Relaxed structures: In4Ga2P3As3

Biaxial strain was applied to In4Ga2P3As3 in the (001) plane. Positive strain is tensile. Indices refer to the conventional cell of the ordered crystal (Cm). On the tetragonal axes of the simpler crystal in which P and As aren't told apart, (001) is of the type {101}. The atoms and the rest of the lattice relaxed, so that the only stress is the imposed one.

In4Ga2P3As3 (Cm), relaxed in PBEsol (Quantum ESPRESSO):
{"group": "Cm", "cell": {"a": 18.042, "b": 4.127, "c": 8.225, "beta": 103.18}, "sites": [["As", "2a", 0.2482, 0.5, 0.6244], ["As", "2a", 0.4257, 0, 0.9659], ["As", "2a", 0.4269, 0, 0.4603], ["Ga", "2a", 0.0029, 0, 0.003], ["Ga", "2a", 0.0046, 0, 0.5008], ["In", "2a", 0.1603, 0.5, 0.8355], ["In", "2a", 0.1611, 0.5, 0.3252], ["In", "2a", 0.3326, 0, 0.1667], ["In", "2a", 0.3379, 0, 0.6684], ["P", "2a", 0.0752, 0, 0.7895], ["P", "2a", 0.0766, 0, 0.2865], ["P", "2a", 0.2482, 0.5, 0.1239]]}

In4Ga2P3As3 (Cm), relaxed in PBE (CP2K):
{"group": "Cm", "cell": {"a": 18.37, "b": 4.201, "c": 8.369, "beta": 103.18}, "sites": [["As", "2a", 0.2482, 0.5, 0.6245], ["As", "2a", 0.4253, 0, 0.9657], ["As", "2a", 0.4271, 0, 0.4603], ["Ga", "2a", 0.0023, 0, 0.0037], ["Ga", "2a", 0.005, 0, 0.5002], ["In", "2a", 0.1601, 0.5, 0.8356], ["In", "2a", 0.1613, 0.5, 0.3251], ["In", "2a", 0.3325, 0, 0.167], ["In", "2a", 0.3378, 0, 0.6678], ["P", "2a", 0.0752, 0, 0.79], ["P", "2a", 0.0769, 0, 0.2863], ["P", "2a", 0.2482, 0.5, 0.1238]]}

In4Ga2P3As3 (Cm), -0.5% biaxial strain in the (001) plane, relaxed in PBEsol (Quantum ESPRESSO):
{"group": "Cm", "cell": {"a": 17.953, "b": 4.106, "c": 8.251, "beta": 103.12}, "sites": [["As", "2a", 0.0733, 0.5, 0.5398], ["As", "2a", 0.0744, 0.5, 0.0342], ["As", "2a", 0.2521, 0, 0.376], ["Ga", "2a", 0.4953, 0.5, 0.4991], ["Ga", "2a", 0.4968, 0.5, 0.9968], ["In", "2a", 0.1619, 0.5, 0.331], ["In", "2a", 0.1671, 0.5, 0.8329], ["In", "2a", 0.3387, 0, 0.6747], ["In", "2a", 0.3396, 0, 0.1643], ["P", "2a", 0.252, 0, 0.8766], ["P", "2a", 0.4237, 0.5, 0.7138], ["P", "2a", 0.4251, 0.5, 0.2109]]}

In4Ga2P3As3 (Cm), -0.5% biaxial strain in the (001) plane, relaxed in PBE (CP2K):
{"group": "Cm", "cell": {"a": 18.279, "b": 4.18, "c": 8.393, "beta": 103.12}, "sites": [["As", "2a", 0.248, 0.5, 0.6241], ["As", "2a", 0.4251, 0, 0.9655], ["As", "2a", 0.427, 0, 0.4602], ["Ga", "2a", 0.0023, 0, 0.0039], ["Ga", "2a", 0.0052, 0, 0.5004], ["In", "2a", 0.1603, 0.5, 0.8358], ["In", "2a", 0.1615, 0.5, 0.3252], ["In", "2a", 0.3328, 0, 0.1674], ["In", "2a", 0.3381, 0, 0.6681], ["P", "2a", 0.0749, 0, 0.7898], ["P", "2a", 0.0767, 0, 0.2861], ["P", "2a", 0.2481, 0.5, 0.1235]]}

In4Ga2P3As3 (Cm), -1% biaxial strain in the (001) plane, relaxed in PBEsol (Quantum ESPRESSO):
{"group": "Cm", "cell": {"a": 17.863, "b": 4.086, "c": 8.278, "beta": 103.06}, "sites": [["As", "2a", 0.0735, 0.5, 0.5399], ["As", "2a", 0.0746, 0.5, 0.0344], ["As", "2a", 0.2524, 0, 0.3765], ["Ga", "2a", 0.495, 0.5, 0.4987], ["Ga", "2a", 0.4967, 0.5, 0.9968], ["In", "2a", 0.1616, 0.5, 0.3305], ["In", "2a", 0.1669, 0.5, 0.8324], ["In", "2a", 0.3386, 0, 0.6746], ["In", "2a", 0.3393, 0, 0.164], ["P", "2a", 0.2522, 0, 0.8769], ["P", "2a", 0.424, 0.5, 0.7141], ["P", "2a", 0.4253, 0.5, 0.2112]]}

In4Ga2P3As3 (Cm), -1% biaxial strain in the (001) plane, relaxed in PBE (CP2K):
{"group": "Cm", "cell": {"a": 18.187, "b": 4.159, "c": 8.422, "beta": 103.08}, "sites": [["As", "2a", 0.074, 0.5, 0.54], ["As", "2a", 0.0743, 0.5, 0.034], ["As", "2a", 0.2525, 0, 0.3759], ["Ga", "2a", 0.4952, 0.5, 0.4999], ["Ga", "2a", 0.4957, 0.5, 0.9963], ["In", "2a", 0.1618, 0.5, 0.33], ["In", "2a", 0.1672, 0.5, 0.8331], ["In", "2a", 0.3385, 0, 0.674], ["In", "2a", 0.3396, 0, 0.1643], ["P", "2a", 0.2526, 0, 0.877], ["P", "2a", 0.4236, 0.5, 0.7138], ["P", "2a", 0.4252, 0.5, 0.2117]]}

In4Ga2P3As3 (Cm), -1.5% biaxial strain in the (001) plane, relaxed in PBEsol (Quantum ESPRESSO):
{"group": "Cm", "cell": {"a": 17.772, "b": 4.065, "c": 8.306, "beta": 103.02}, "sites": [["As", "2a", 0.2472, 0.5, 0.623], ["As", "2a", 0.4252, 0, 0.9655], ["As", "2a", 0.4263, 0, 0.4602], ["Ga", "2a", 0.0035, 0, 0.0034], ["Ga", "2a", 0.0052, 0, 0.5013], ["In", "2a", 0.1609, 0.5, 0.8363], ["In", "2a", 0.1617, 0.5, 0.3255], ["In", "2a", 0.3335, 0, 0.1682], ["In", "2a", 0.3386, 0, 0.67], ["P", "2a", 0.0744, 0, 0.7884], ["P", "2a", 0.0757, 0, 0.2855], ["P", "2a", 0.2476, 0.5, 0.1227]]}

In4Ga2P3As3 (Cm), -1.5% biaxial strain in the (001) plane, relaxed in PBE (CP2K):
{"group": "Cm", "cell": {"a": 18.095, "b": 4.138, "c": 8.447, "beta": 103.04}, "sites": [["As", "2a", 0.0741, 0.5, 0.5401], ["As", "2a", 0.0744, 0.5, 0.0342], ["As", "2a", 0.2527, 0, 0.3762], ["Ga", "2a", 0.4951, 0.5, 0.4999], ["Ga", "2a", 0.4956, 0.5, 0.9962], ["In", "2a", 0.1615, 0.5, 0.3296], ["In", "2a", 0.1669, 0.5, 0.8327], ["In", "2a", 0.3382, 0, 0.6739], ["In", "2a", 0.3394, 0, 0.164], ["P", "2a", 0.2527, 0, 0.8773], ["P", "2a", 0.4238, 0.5, 0.7141], ["P", "2a", 0.4255, 0.5, 0.212]]}

In4Ga2P3As3 (Cm), -1.5% biaxial strain in the (001) plane, other dimensions held, relaxed in PBEsol (Quantum ESPRESSO):
{"group": "Cm", "cell": {"a": 17.772, "b": 4.065, "c": 8.219, "beta": 102.99}, "sites": [["As", "2a", 0.2476, 0.5, 0.6234], ["As", "2a", 0.4255, 0, 0.9658], ["As", "2a", 0.4267, 0, 0.4601], ["Ga", "2a", 0.0033, 0, 0.0032], ["Ga", "2a", 0.005, 0, 0.5014], ["In", "2a", 0.1606, 0.5, 0.836], ["In", "2a", 0.1613, 0.5, 0.3254], ["In", "2a", 0.3331, 0, 0.1677], ["In", "2a", 0.3384, 0, 0.6695], ["P", "2a", 0.0747, 0, 0.7887], ["P", "2a", 0.0759, 0, 0.2858], ["P", "2a", 0.2479, 0.5, 0.123]]}

In4Ga2P3As3 (Cm), -1.5% biaxial strain in the (001) plane, other dimensions held, relaxed in PBE (CP2K):
{"group": "Cm", "cell": {"a": 18.095, "b": 4.138, "c": 8.362, "beta": 103.0}, "sites": [["As", "2a", 0.0738, 0.5, 0.5401], ["As", "2a", 0.0742, 0.5, 0.0338], ["As", "2a", 0.2524, 0, 0.376], ["Ga", "2a", 0.4952, 0.5, 0.4999], ["Ga", "2a", 0.4959, 0.5, 0.9962], ["In", "2a", 0.1617, 0.5, 0.3299], ["In", "2a", 0.1672, 0.5, 0.8329], ["In", "2a", 0.3385, 0, 0.674], ["In", "2a", 0.3397, 0, 0.1643], ["P", "2a", 0.2525, 0, 0.8772], ["P", "2a", 0.4236, 0.5, 0.7139], ["P", "2a", 0.4254, 0.5, 0.2119]]}
